Bi2In2Sb2S9 (C2/m)

Bi2In2Sb2S9 was modelled from Bi2In2Sb2Te9 (C2/m; itself made from Sb2Te3 by substitution) by replacing Te by S.

VASP relaxed the cell in r2SCAN+D3(BJ), with PBE PAW potentials (S, In_d, Sb, Bi_d), a 450 eV cutoff, Gaussian smearing of 0.1 eV. That geometry also served for the hybrid HSE06+D3(BJ) (VASP). A copy was also relaxed with rev-vdW-DF2 (Quantum ESPRESSO).

Computing times, on virtual CPUs of a shared Intel Xeon server
Method | k-points | One run
r2SCAN+D3(BJ) (VASP) | 6×3×6 | not given
rev-vdW-DF2 (Quantum ESPRESSO) | 6×3×6 | 4.2 min on 16 CPUs
SCAN+rVV10 (VASP) | 6×3×6 | not given
HSE06+D3(BJ) (VASP) | 4×2×4 | not given
One run is the wall time to compute the 15-atom cell from scratch, at fixed geometry with those k-points, plus any analysis of its bands, orbitals and charges, which differs between methods. Semilocal runs correct the energies, forces and stresses of HSE06+D3(BJ) (VASP) for a coarse k-mesh, and a single run's time leaves them out.

Spin-orbit coupling is left out of the properties listed below, though the crystal holds Bi and Sb. The formation energy's elemental references include the S8 molecule. The HSE06+D3(BJ) k-mesh is coarse, which can put its gap about 0.05 eV off.

Method | Band gap (eV) | Formation energy (eV/atom) | Volume per atom (Å³) | Harmonic-mean electron mass (m_e)
r2SCAN+D3(BJ) | 0.81 | −0.529 | 24.33 | 0.292
HSE06+D3(BJ) | 1.13 | n/a | n/a | n/a
rev-vdW-DF2 | 0.58 | −0.486 | 24.48 | 0.247

In r2SCAN+D3(BJ) the gap is indirect; the valence edge is mainly S p and Sb s; the conduction edge is mainly In s and S p.

The crystal is monoclinic (C2/m). Its primitive cell in POSCAR format:
Bi2In2Sb2S9
1.0
0 3.8667 0
-2.1593 0 9.2873
10.1371 -1.9334 0.1062
In Sb S Bi
2 2 9 2
Direct
0.6284 0.1844 0.2567
0.3716 0.8156 0.7433
0.9681 0.1995 0.9362
0.0319 0.8005 0.0638
0.5683 0.6447 0.1366
0.7521 0.3446 0.5042
0.835 0.9814 0.67
0.9092 0.6698 0.8184
0.0908 0.3302 0.1816
0.165 0.0186 0.33
0.2479 0.6554 0.4958
0.4317 0.3553 0.8634
0.5 0 0
0.7017 0.7988 0.4035
0.2983 0.2012 0.5965